Crystal record: Pr3Fe4RhB2 (P4/mbm)

The starting structure is that of Sc3Rh5B2 (P4/mbm), with Sc replaced by Pr, and the Rh on one of its sites replaced by Fe.

VASP relaxed the atoms and the lattice in PBE, with PBE PAW potentials (B, Fe_pv, Rh_pv, Pr_3), a 520 eV cutoff, Gaussian smearing of 0.1 eV and 3×3×8 k-points along the computed cell's own vectors. The spins are collinear and spin–orbit coupling is left out, so no moment has an orbital part. An atom's moment is the part within a sphere round it, so the atoms' moments needn't add up to the cell's. In a test, such moments on V to Ni lay typically 0.2 to 0.4 μB from measured ordered moments. In a test, a search of spin orders like the one below ended with antiparallel spins for three in four known antiferromagnets, and with parallel ones for seven in eight ferromagnets.

Computing times, on virtual CPUs of a shared Intel Xeon server
Method | k-points | Work | Runs | Total CPU time
PBE (VASP) | 3×3×8 | 1 cell of 20 atoms, relaxed | 6 | 6.8 h
A total includes any relaxation, mostly from another method's geometry, and further runs for band edges, spin states, other properties or references, whose cells and meshes can differ.

The 4f electrons of Pr are frozen in the core, as in Pr³⁺, so no computed moment includes theirs. By Hund's rules the free ion has 3.2 μB, from spin and orbit together, and a crystal's field can lower that. The PBE formation energy is against the pure elements, each relaxed by the same method, and has no fitted corrections. In a test on known compounds, such values lay typically 0.05 eV per atom from measured enthalpies, and over 0.18 in one case of ten. It doesn't show whether the crystal is stable against other compounds.

The crystal is tetragonal, P4/mbm (No. 127), with a = 10.108 Å, c = 3.315 Å. These and the sites are of the conventional cell, and the computed one has 20 atoms.

Element | Site | Position | Spin moment in PBE, without the 4f electrons of Pr (μB)
B | 4g | 0.3839, 0.1161, 0 | −0.08
Fe | 8j | 0.2527, 0.0866, 1/2 | 2.01
Rh | 2c | 0, 1/2, 1/2 | 0.00
Pr | 4g | 0.1730, 0.3270, 0 | −0.17
Pr | 2a | 0, 0, 0 | −0.11

Net spin moment of the 20-atom cell, without the 4f electrons of Pr: PBE gives 14.20 μB
Formation energy: PBE gives −0.006 eV/atom
Volume: PBE gives 16.93 Å³ per atom

In PBE the state given has parallel spins, and no gap or one of under 0.1 eV. Its spins started with sizes of 3 μB on Fe. The crystal was first relaxed from a start with parallel spins, and two other patterns of signs were then tried at that geometry. The first state is the one given. The nearest other had antiparallel spins that don't cancel, with a net moment of 6.74 μB for this cell, and lay 1 meV per atom of Fe above it. So small a difference leaves the true order open. The relaxation kept the symmetry of the atoms and their starting spins. Any distortions of under 0.02 Å were then averaged out.